Relaxed structures: In3AsS2

Films of In3AsS2 were cut with (001), (010) or (100) faces. Each has the bulk's composition, and bare surfaces. Indices refer to the conventional cell of the ordered crystal (Immm). On the cubic axes of the simpler crystal in which S and As aren't told apart, (001) is of the type {110}, (010) is of the type {100} and (100) is of the type {110}. The in-plane lattice was held at the bulk's, and all atoms relaxed.

In3AsS2 (Immm), relaxed in PBEsol:
{"group": "Immm", "cell": {"a": 3.951, "b": 5.574, "c": 11.94}, "sites": [["As", "2d", 0, 0.5, 0], ["In", "2a", 0, 0, 0], ["In", "4i", 0, 0, 0.3345], ["S", "4j", 0, 0.5, 0.324]]}

In3AsS2 (Immm), relaxed in r2SCAN+SOC:
{"group": "Immm", "cell": {"a": 3.967, "b": 5.63, "c": 12.069}, "sites": [["As", "2d", 0, 0.5, 0], ["In", "2a", 0, 0, 0], ["In", "4i", 0, 0, 0.3353], ["S", "4j", 0, 0.5, 0.3211]]}

The (001) surface of In3AsS2 (Immm), 11.9 Å film, relaxed in r2SCAN:
12
Lattice="5.6312 0 0 0 3.9671 0 0 0 23.1708" pbc="T T F"
In 0 0 6.632
S 2.816 0 6.683
In 2.816 1.984 8.369
As 0 1.984 8.754
In 0 0 10.62
S 2.816 0 10.69
S 0 1.984 12.481
In 2.816 1.984 12.551
As 2.816 0 14.417
In 0 0 14.802
S 0 1.984 16.488
In 2.816 1.984 16.539

The (001) surface of In3AsS2 (Immm), 11.9 Å film, relaxed in PBEsol:
12
Lattice="5.5739 0 0 0 3.9508 0 0 0 23.1708" pbc="T T F"
S 2.787 0 6.636
In 0 0 6.769
In 2.787 1.975 8.375
As 0 1.975 8.789
In 0 0 10.678
S 2.787 0 10.655
S 0 1.975 12.516
In 2.787 1.975 12.493
As 2.787 0 14.381
In 0 0 14.796
In 2.787 1.975 16.402
S 0 1.975 16.535

The (010) surface of In3AsS2 (Immm), 11.1 Å film, relaxed in r2SCAN:
24
Lattice="12.0728 0 0 0 3.9671 0 0 0 21.3608" pbc="T T F"
In 6.036 1.984 6.064
S 3.74 0 6.515
S 8.333 0 6.515
As 0 0 6.596
In 1.969 1.984 6.697
In 10.104 1.984 6.697
In 4.079 0 9.15
In 7.993 0 9.15
In 0 0 9.33
S 2.091 1.984 9.344
As 6.036 1.984 9.304
S 9.982 1.984 9.344
S 3.946 0 12.017
S 8.127 0 12.017
In 6.036 1.984 12.031
As 0 0 12.057
In 1.957 1.984 12.211
In 10.116 1.984 12.211
In 4.068 0 14.664
In 8.005 0 14.664
S 2.296 1.984 14.846
As 6.036 1.984 14.765
S 9.777 1.984 14.846
In 0 0 15.297

The (010) surface of In3AsS2 (Immm), 11.1 Å film, relaxed in PBEsol:
24
Lattice="11.94 0 0 0 3.9508 0 0 0 21.3608" pbc="T T F"
In 5.97 1.975 6.262
S 3.735 0 6.512
S 8.205 0 6.512
As 0 0 6.585
In 1.965 1.975 6.701
In 9.975 1.975 6.701
In 4.019 0 9.162
In 7.921 0 9.162
In 0 0 9.31
S 2.066 1.975 9.339
As 5.97 1.975 9.332
S 9.874 1.975 9.339
As 0 0 12.029
S 3.904 0 12.022
S 8.036 0 12.022
In 5.97 1.975 12.051
In 1.951 1.975 12.199
In 9.989 1.975 12.199
In 4.005 0 14.659
In 7.935 0 14.659
S 2.235 1.975 14.849
As 5.97 1.975 14.776
S 9.705 1.975 14.849
In 0 0 15.099

The (100) surface of In3AsS2 (Immm), 7.9 Å film, relaxed in r2SCAN:
24
Lattice="12.0728 0 0 0 5.6312 0 0 0 18.9276" pbc="T T F"
As 6.036 0 5.507
In 6.036 2.816 6.016
In 1.553 2.816 6.818
In 10.52 2.816 6.818
S 1.802 0 7.016
S 10.271 0 7.016
In 4.26 0 7.551
In 7.813 0 7.551
S 4.13 2.816 7.876
S 7.943 2.816 7.876
In 0 0 8.997
As 0 2.816 9.319
As 6.036 0 9.608
In 6.036 2.816 9.93
S 1.907 0 11.052
S 10.166 0 11.052
In 1.776 2.816 11.376
In 10.296 2.816 11.376
S 4.235 2.816 11.911
S 7.838 2.816 11.911
In 4.483 0 12.11
In 7.589 0 12.11
In 0 0 12.912
As 0 2.816 13.42

The (100) surface of In3AsS2 (Immm), 7.9 Å film, relaxed in PBEsol:
24
Lattice="11.94 0 0 0 5.5739 0 0 0 18.9276" pbc="T T F"
As 5.97 0 5.49
In 5.97 2.787 6.1
In 1.536 2.787 6.857
In 10.404 2.787 6.857
S 1.763 0 6.951
S 10.177 0 6.951
In 4.205 0 7.538
In 7.735 0 7.538
S 4.064 2.787 7.94
S 7.876 2.787 7.94
In 0 0 8.948
As 0 2.787 9.327
As 5.97 0 9.6
In 5.97 2.787 9.98
S 1.906 0 10.988
S 10.034 0 10.988
In 1.765 2.787 11.389
In 10.175 2.787 11.389
S 4.207 2.787 11.977
S 7.733 2.787 11.977
In 4.434 0 12.07
In 7.506 0 12.07
In 0 0 12.828
As 0 2.787 13.438

The (100) surface of In3AsS2 (Immm), 7.9 Å film, relaxed in r2SCAN+SOC:
24
Lattice="12.0713 0 0 0 5.6298 0 0 0 18.9276" pbc="T T F"
As 6.036 0 5.509
In 6.036 2.815 6.014
In 1.552 2.815 6.821
In 10.52 2.815 6.821
S 1.801 0 7.019
S 10.27 0 7.019
In 4.259 0 7.55
In 7.812 0 7.55
S 4.131 2.815 7.872
S 7.941 2.815 7.872
In 0 0 9.001
As 0 2.815 9.32
As 6.036 0 9.608
In 6.036 2.815 9.926
S 1.905 0 11.055
S 10.166 0 11.055
In 1.776 2.815 11.377
In 10.295 2.815 11.377
S 4.234 2.815 11.908
S 7.837 2.815 11.908
In 4.484 0 12.107
In 7.587 0 12.107
In 0 0 12.914
As 0 2.815 13.419
